Relaxed structures: In2AlSb2As

One point defect at a time was put into In2AlSb2As: In-on-Al antisite; As-on-In antisite (next to 4 Sb). The perfect cell has 24 atoms. Its lattice was held, and the atoms relaxed.

A neutral In-on-Al antisite in In2AlSb2As (P3m1), 24-atom cell, relaxed in PBEsol (VASP):
{"group": "P3m1", "cell": {"a": 8.858, "c": 10.815}, "sites": [["Al", "3d", 0.5003, 0.0006, 0.3463], ["As", "1a", 0, 0, 0.5849], ["As", "3d", 0.5004, 0.0008, 0.5731], ["In", "1a", 0, 0, 0.3429], ["In", "1b", "1/3", "2/3", 0.6442], ["In", "1c", "2/3", "1/3", 0.0106], ["In", "3d", 0.168, 0.336, 0.004], ["In", "3d", 0.3352, 0.1676, 0.6512], ["Sb", "1b", "1/3", "2/3", 0.903], ["Sb", "1c", "2/3", "1/3", 0.2691], ["Sb", "3d", 0.173, 0.3459, 0.2628], ["Sb", "3d", 0.3352, 0.1676, 0.911]]}

A neutral As-on-In antisite (next to 4 Sb) in In2AlSb2As (P3m1), 24-atom cell, relaxed in PBEsol (VASP):
{"group": "P3m1", "cell": {"a": 8.858, "c": 10.815}, "sites": [["Al", "1b", "1/3", "2/3", 0.3471], ["Al", "3d", 0.3328, 0.1664, 0.3458], ["As", "1a", 0, 0, 0.0044], ["As", "1b", "1/3", "2/3", 0.5749], ["As", "3d", 0.3336, 0.1668, 0.5731], ["In", "1c", "2/3", "1/3", 0.6468], ["In", "3d", 0.166, 0.3321, 0.6458], ["In", "3d", 0.5012, 0.0024, 0.0087], ["Sb", "1a", 0, 0, 0.2686], ["Sb", "1c", "2/3", "1/3", 0.9076], ["Sb", "3d", 0.0002, 0.5001, 0.2684], ["Sb", "3d", 0.1654, 0.3307, 0.9084]]}
